Triclinic Ga6N2SbAs3 from first principles

This crystal was modelled from Ga3NAs2 (Imm2; itself made from GaAs by substitution) by replacing 25% of the As by Sb in an ordered pattern.

Our DFT code relaxed the cell in PBEsol, with our DFT code's soft PAW datasets, plane waves to 420 eV, Gaussian smearing of 0.1 eV. A copy was also relaxed with the hybrid HSE06 (our DFT code) and the machine-learned potential PET-OMAD-S.

Computing times, on virtual CPUs of a shared AMD EPYC server
Method | k-points | One run
PBEsol (our DFT code) | 5×6×6 | 2.9 min on 1 CPU
r2SCAN (our DFT code) | 5×6×6 | 2.2 min on 2 CPUs
HSE06 (our DFT code) | 5×6×6 | 3.1 min on 8 CPUs
HSE06 (VASP) | 6×6×6 | not given
PET-OMAD-S | n/a | under 1 s on 1 CPU
One run is the wall time to compute the 12-atom cell from scratch, at fixed geometry with those k-points, plus any analysis of its bands, orbitals and charges, which differs between methods. HSE06 (VASP) takes its exact exchange from every second k-point along each axis.

HSE06 tends to make a metal's bands too wide and its moments too large, so a GGA is often nearer to measurement. The density of states is a broadened average over interpolated bands, and can be 20% or more from the value at the Fermi level itself.

The crystal is triclinic (P1). Its primitive cell in POSCAR format:
Ga6N2SbAs3
1.0
3.7735 -0.0045 -5.2937
3.7766 0.0029 5.2959
-1.8871 -5.7109 -2.6519
N Ga Sb As
2 6 1 3
Direct
0.1244 0.3714 0.9964
0.6271 0.8811 0.0094
0.5329 0.8471 0.7231
0.014 0.322 0.7126
0.0106 0.6214 0.2602
0.5164 0.1271 0.2876
0.9663 0.0434 0.0144
0.4684 0.5301 0.0026
0.1209 0.711 0.6657
0.6232 0.2133 0.6746
0.1236 0.0406 0.3256
0.6224 0.5414 0.3278

At 0 K, PBEsol finds no imaginary vibration at the zone centre. Its PBEsol energy of mixing from Ga3NAs2 and Ga3NSb2 in the Imm2 structure is +16 meV/atom.

Formation energy (eV/atom): PBEsol gives −0.171, HSE06 gives −0.222, PET-OMAD-S gives −0.187
Volume per atom (Å³): PBEsol gives 19.02, HSE06 gives 19.19, PET-OMAD-S gives 18.96
Bulk modulus (GPa): PBEsol gives 83, PET-OMAD-S gives 82
Density of states within 0.4 eV of E_F (states/eV per atom): PBEsol gives 0.08, HSE06 gives 0.03
Shear modulus (GPa): PBEsol gives 47, PET-OMAD-S gives 47

It has no band gap in PBEsol. It has none in HSE06 either.